Computed properties of MoNiSi2 (P4/mmm)

This crystal was built from TiNiSi2 (Pmc21; itself made from TiSi by substitution) by replacing Ti by Mo.

How was it computed?
VASP relaxed the cell in PBEsol, with PBE PAW potentials (Si, Ni, Mo_sv), a 450 eV cutoff, Gaussian smearing of 0.1 eV. A copy was also relaxed with the machine-learned potential MACE-MPA-0.

Computing times, on virtual CPUs of a shared server
Method | k-points | One run
PBEsol (VASP) | 11×11×12 | 50 s on 1 CPU
r2SCAN (VASP) | 11×11×12 | 6.7 min on 1 CPU
MACE-MPA-0 | n/a | under 1 s on 1 CPU
One run is the wall time to compute the 4-atom cell from scratch, at fixed geometry with those k-points, plus any analysis of its bands, orbitals and charges, which differs between methods.

A machine-learned potential finds that this structure, once disturbed, distorts and gains at least 28 meV per atom. The density of states is a broadened average over interpolated bands, and can be 20% or more from the value at the Fermi level itself. The properties listed below are for a state with no moment on Ni. The Fermi velocity is from interpolated bands, which at times puts it 10 to 20% too low.

Where are the atoms?
The crystal is tetragonal (P4/mmm). Its primitive cell in POSCAR format:
MoNiSi2
1.0
0 -3.9986 0
0 0 3.9986
-3.1063 0 0
Si Mo Ni
2 1 1
Direct
0 0.5 0
0.5 0 0
0 0 0.5
0.5 0.5 0.5

What is known of its stability?
At 0 K, MACE-MPA-0 finds it unstable, with imaginary vibration in a supercell of 64 atoms (down to 101i cm⁻¹).

What does the calculation predict?
Property | PBEsol | MACE-MPA-0
Formation energy (eV/atom) | −0.385 | −0.316
Volume per atom (Å³) | 12.42 | 12.64
Bulk modulus (GPa) | n/a | 252
Density of states at E_F (states/eV per atom) | 0.37 | n/a
Mean Fermi velocity (10⁵ m/s) | 5.1 | n/a

It has no band gap in PBEsol, and the states at the Fermi level are mainly Mo d and Ni d.